Computed properties of TaRhPdAg (Pmmm)

This crystal was modelled from ZrRhPdAu (Pmmm) by replacing Au by Ag, then replacing Zr by Ta.

We optimised the atoms and lattice with plane-wave r2SCAN in our DFT code, keeping the symmetry. For comparison we relaxed it with the hybrid HSE06 (our DFT code) and PBEsol (our DFT code).

Computing times, on virtual CPUs of a shared Intel Xeon server
Method | k-points | One run
r2SCAN (our DFT code) | 11×10×9 | 1.9 min on 1 CPU
r2SCAN (VASP) | 11×10×9 | not given
PBEsol (our DFT code) | 11×10×9 | 78 s on 1 CPU
TPSS (VASP) | 11×10×9 | not given
HSE06 (our DFT code) | 9×8×7 | 71 s on 4 CPUs
HSE12 (our DFT code) | 9×8×7 | 85 s on 4 CPUs
One run is the wall time to compute the 4-atom cell from scratch, at fixed geometry with those k-points, plus any analysis of its bands, orbitals and charges, which differs between methods.

A machine-learned potential finds that this structure, once disturbed, distorts and gains at least 8 meV per atom. HSE06 tends to make a metal's bands too wide and its moments too large, so a GGA is often nearer to measurement. The density of states is a broadened average over interpolated bands, and can be 20% or more from the value at the Fermi level itself.

data_TaRhPdAg
_symmetry_space_group_name_H-M 'Pmmm'
_symmetry_Int_Tables_number 47
_cell_length_a 3.657
_cell_length_b 3.959
_cell_length_c 4.3
_cell_angle_alpha 90
_cell_angle_beta 90
_cell_angle_gamma 90
loop_
_atom_site_label
_atom_site_fract_x
_atom_site_fract_y
_atom_site_fract_z
Ta1 0 0 0
Rh1 0.5 0.5 0
Pd1 0.5 0 0.5
Ag1 0 0.5 0.5

Property | Method and value
Formation energy (eV/atom) | r2SCAN gives −0.114, HSE06 gives −0.186, PBEsol gives −0.142
Volume per atom (Å³) | r2SCAN gives 15.56, HSE06 gives 15.52, PBEsol gives 15.27
Bulk modulus (GPa) | HSE06 gives 209, PBEsol gives 222
Density of states at E_F (states/eV per atom) | r2SCAN gives 1.00, HSE06 gives 0.81, PBEsol gives 1.08
Shear modulus (GPa) | HSE06 gives 54, PBEsol gives 64
Debye temperature from elasticity (K) | HSE06 gives 272, PBEsol gives 293

It has no band gap in r2SCAN. It has none in HSE06 or HSE12 either.

At 0 K, r2SCAN finds no imaginary vibration at the zone centre, though the machine-learned potential PET-MAD-S 1.6 finds it unstable, with imaginary vibration in a supercell of 32 atoms (down to 69i cm⁻¹).